Relaxed structures: NbSe2

A uniaxial stress strained a sheet of NbSe2 in its plane, at right angles to a shortest lattice vector. Positive strain is tensile. The atoms and the rest of the lattice relaxed, so that the only stress is the imposed one.

A sheet of NbSe2, +0.5% uniaxial strain in its plane, at right angles to a shortest lattice vector, relaxed in PBE (VASP):
3
Lattice="3.0231 -1.7338 0 0 3.4676 0 0 0 16.3654" pbc="T T F"
Se 1.009 1.734 6.504
Nb 3.021 1.734 8.181
Se 1.009 1.734 9.858

A sheet of NbSe2, +1% uniaxial strain in its plane, at right angles to a shortest lattice vector, relaxed in PBE (VASP):
3
Lattice="3.0382 -1.7311 0 0 3.4621 0 0 0 16.3654" pbc="T T F"
Se 1.015 1.731 6.506
Nb 3.034 1.731 8.181
Se 1.015 1.731 9.856

A sheet of NbSe2, +1.5% uniaxial strain in its plane, at right angles to a shortest lattice vector, relaxed in PBE (VASP):
3
Lattice="3.0532 -1.7285 0 0 3.4569 0 0 0 16.3654" pbc="T T F"
Se 1.021 1.728 6.508
Nb 3.047 1.728 8.181
Se 1.021 1.728 9.854

A sheet of NbSe2, +1.5% uniaxial strain in its plane, at right angles to a shortest lattice vector, other dimensions held, relaxed in PBE (VASP):
3
Lattice="3.0532 -1.7367 0 0 3.4734 0 0 0 16.3654" pbc="T T F"
Se 1.02 1.737 6.511
Nb 3.048 1.737 8.181
Se 1.02 1.737 9.851
